Relaxed structures: Cu2InAlO4

Biaxial strain was applied to Cu2InAlO4 in the (100) plane. Positive strain is tensile. Indices refer to the conventional cell of the ordered crystal (P2/m). The atoms and the rest of the lattice relaxed, so that the only stress is the imposed one.

Cu2InAlO4 (P2/m), -1% biaxial strain in the (100) plane, relaxed in r2SCAN (VASP):
{"group": "P2/m", "cell": {"a": 5.427, "b": 3.028, "c": 5.928, "beta": 106.81}, "sites": [["Al", "1f", 0, 0.5, 0.5], ["Cu", "1a", 0, 0, 0], ["Cu", "1e", 0.5, 0.5, 0], ["In", "1g", 0.5, 0, 0.5], ["O", "2m", 0.0852, 0, 0.3252], ["O", "2n", 0.3526, 0.5, 0.6793]]}

Cu2InAlO4 (P2/m), -1% biaxial strain in the (100) plane, relaxed in PBEsol (VASP):
{"group": "P2/m", "cell": {"a": 5.431, "b": 3.029, "c": 5.912, "beta": 106.83}, "sites": [["Al", "1f", 0, 0.5, 0.5], ["Cu", "1a", 0, 0, 0], ["Cu", "1e", 0.5, 0.5, 0], ["In", "1g", 0.5, 0, 0.5], ["O", "2m", 0.0851, 0, 0.3244], ["O", "2n", 0.3531, 0.5, 0.6803]]}

Cu2InAlO4 (P2/m), -0.5% biaxial strain in the (100) plane, relaxed in r2SCAN (VASP):
{"group": "P2/m", "cell": {"a": 5.417, "b": 3.043, "c": 5.959, "beta": 107.4}, "sites": [["Al", "1f", 0, 0.5, 0.5], ["Cu", "1a", 0, 0, 0], ["Cu", "1e", 0.5, 0.5, 0], ["In", "1g", 0.5, 0, 0.5], ["O", "2m", 0.0828, 0, 0.3249], ["O", "2n", 0.3549, 0.5, 0.6787]]}

Cu2InAlO4 (P2/m), -0.5% biaxial strain in the (100) plane, relaxed in PBEsol (VASP):
{"group": "P2/m", "cell": {"a": 5.42, "b": 3.044, "c": 5.942, "beta": 107.44}, "sites": [["Al", "1f", 0, 0.5, 0.5], ["Cu", "1a", 0, 0, 0], ["Cu", "1e", 0.5, 0.5, 0], ["In", "1g", 0.5, 0, 0.5], ["O", "2m", 0.0827, 0, 0.3241], ["O", "2n", 0.3554, 0.5, 0.6797]]}

Cu2InAlO4 (P2/m), +0.5% biaxial strain in the (100) plane, relaxed in r2SCAN (VASP):
{"group": "P2/m", "cell": {"a": 5.396, "b": 3.074, "c": 6.018, "beta": 108.54}, "sites": [["Al", "1f", 0, 0.5, 0.5], ["Cu", "1a", 0, 0, 0], ["Cu", "1e", 0.5, 0.5, 0], ["In", "1g", 0.5, 0, 0.5], ["O", "2m", 0.0784, 0, 0.3241], ["O", "2n", 0.3593, 0.5, 0.6777]]}

Cu2InAlO4 (P2/m), +0.5% biaxial strain in the (100) plane, relaxed in PBEsol (VASP):
{"group": "P2/m", "cell": {"a": 5.399, "b": 3.075, "c": 6.002, "beta": 108.59}, "sites": [["Al", "1f", 0, 0.5, 0.5], ["Cu", "1a", 0, 0, 0], ["Cu", "1e", 0.5, 0.5, 0], ["In", "1g", 0.5, 0, 0.5], ["O", "2m", 0.078, 0, 0.3233], ["O", "2n", 0.36, 0.5, 0.6787]]}

Cu2InAlO4 (P2/m), +1% biaxial strain in the (100) plane, relaxed in r2SCAN (VASP):
{"group": "P2/m", "cell": {"a": 5.385, "b": 3.089, "c": 6.049, "beta": 109.09}, "sites": [["Al", "1f", 0, 0.5, 0.5], ["Cu", "1a", 0, 0, 0], ["Cu", "1e", 0.5, 0.5, 0], ["In", "1g", 0.5, 0, 0.5], ["O", "2m", 0.0762, 0, 0.3237], ["O", "2n", 0.3614, 0.5, 0.6773]]}

Cu2InAlO4 (P2/m), +1% biaxial strain in the (100) plane, relaxed in PBEsol (VASP):
{"group": "P2/m", "cell": {"a": 5.388, "b": 3.09, "c": 6.032, "beta": 109.15}, "sites": [["Al", "1f", 0, 0.5, 0.5], ["Cu", "1a", 0, 0, 0], ["Cu", "1e", 0.5, 0.5, 0], ["In", "1g", 0.5, 0, 0.5], ["O", "2m", 0.0758, 0, 0.3229], ["O", "2n", 0.3622, 0.5, 0.6784]]}

Cu2InAlO4 (P2/m), +1% biaxial strain in the (100) plane, other dimensions held, relaxed in r2SCAN (VASP):
{"group": "P2/m", "cell": {"a": 5.411, "b": 3.089, "c": 6.048, "beta": 108.14}, "sites": [["Al", "1f", 0, 0.5, 0.5], ["Cu", "1a", 0, 0, 0], ["Cu", "1e", 0.5, 0.5, 0], ["In", "1g", 0.5, 0, 0.5], ["O", "2m", 0.0799, 0, 0.3243], ["O", "2n", 0.3586, 0.5, 0.6779]]}

Cu2InAlO4 (P2/m), +1% biaxial strain in the (100) plane, other dimensions held, relaxed in PBEsol (VASP):
{"group": "P2/m", "cell": {"a": 5.415, "b": 3.09, "c": 6.031, "beta": 108.18}, "sites": [["Al", "1f", 0, 0.5, 0.5], ["Cu", "1a", 0, 0, 0], ["Cu", "1e", 0.5, 0.5, 0], ["In", "1g", 0.5, 0, 0.5], ["O", "2m", 0.0797, 0, 0.3235], ["O", "2n", 0.3594, 0.5, 0.679]]}
